Crystal record: Cd4AsPCl2 (Pm)

Cd4AsPCl2 was built from Cd2AsCl (P3m1; itself made from CdSe by substitution) by making a 1 + 1 superlattice of As and P (10-10) planes (on the ordered crystal's own axes).

Method
We optimised the atoms and lattice with plane-wave PBEsol in VASP, keeping the symmetry. For comparison we relaxed it with the machine-learned potential PET-MAD-S 1.6.

Computing times, on virtual CPUs of a shared server
Method | k-points | One run
PBEsol (VASP) | 6×4×3 | not given
rSCAN (GPAW) | 6×4×3 | 5.7 min on 8 CPUs
PET-MAD-S 1.6 | n/a | under 1 s on 1 CPU
One run is the wall time to compute the 8-atom cell from scratch, at fixed geometry with those k-points, plus any analysis of its bands, orbitals and charges, which differs between methods.

The formation energy's elemental references include orthorhombic P.

Structure
The crystal is monoclinic, Pm (No. 6), with a = 6.796 Å, b = 4.320 Å, c = 7.614 Å, β = 90.1°. Its sites are Cl 1a (0.627, 0, 0.674), 1b (0.627, 1/2, 0.163); P 1a (0.102, 0, 0.999); As 1b (0.088, 1/2, 0.494); Cd 1a (0.463, 0, 0.000), 1b (0.461, 1/2, 0.503), 1a (0.065, 0, 0.677), 1b (0.064, 1/2, 0.157).

Properties
Method | Formation energy (eV/atom) | Volume per atom (Å³) | Bulk modulus (GPa)
PBEsol | −0.325 | 27.95 | n/a
PET-MAD-S 1.6 | −0.522 | 28.53 | 33

It has no band gap in PBEsol. Local-orbital PBE in the program CP2K disagrees on the volume per atom, giving 30.67 Å³.

Stability
At 0 K, PBEsol finds no imaginary vibration at the zone centre.